Relaxed structures: NaAc2FeSe6

In NaAc2FeSe6, every Fe atom was replaced by Ru or Os. Each began in the structure of NaAc2FeSe6, and the atoms and the lattice relaxed within its symmetry.

NaAc2FeSe6 (Fm-3m), spin-polarized, unstable to distortion according to a learned potential, relaxed in MS1 (VASP):
{"group": "Fm-3m", "cell": {"a": 9.975}, "sites": [["Ac", "8c", 0.25, 0.25, 0.25], ["Fe", "4b", 0, 0, 0.5], ["Na", "4a", 0, 0, 0], ["Se", "24e", 0, 0, 0.2629]]}

NaAc2RuSe6 (Fm-3m), spin-polarized, not the ground state, unstable to distortion according to a learned potential, relaxed in PBEsol (our DFT code):
{"group": "Fm-3m", "cell": {"a": 9.928}, "sites": [["Ac", "8c", 0.25, 0.25, 0.25], ["Na", "4a", 0, 0, 0], ["Ru", "4b", 0, 0, 0.5], ["Se", "24e", 0, 0, 0.2574]]}

NaAc2RuSe6 (Fm-3m), spin-polarized, not the ground state, unstable to distortion according to a learned potential, relaxed in MS1 (VASP):
{"group": "Fm-3m", "cell": {"a": 10.068}, "sites": [["Ac", "8c", 0.25, 0.25, 0.25], ["Na", "4a", 0, 0, 0], ["Ru", "4b", 0, 0, 0.5], ["Se", "24e", 0, 0, 0.2586]]}

NaAc2OsSe6 (Fm-3m), unstable to distortion according to a learned potential, relaxed in PBEsol (our DFT code):
{"group": "Fm-3m", "cell": {"a": 9.954}, "sites": [["Ac", "8c", 0.25, 0.25, 0.25], ["Na", "4a", 0, 0, 0], ["Os", "4b", 0, 0, 0.5], ["Se", "24e", 0, 0, 0.2569]]}

NaAc2OsSe6 (Fm-3m), unstable to distortion according to a learned potential, relaxed in MS1 (VASP):
{"group": "Fm-3m", "cell": {"a": 10.058}, "sites": [["Ac", "8c", 0.25, 0.25, 0.25], ["Na", "4a", 0, 0, 0], ["Os", "4b", 0, 0, 0.5], ["Se", "24e", 0, 0, 0.2585]]}
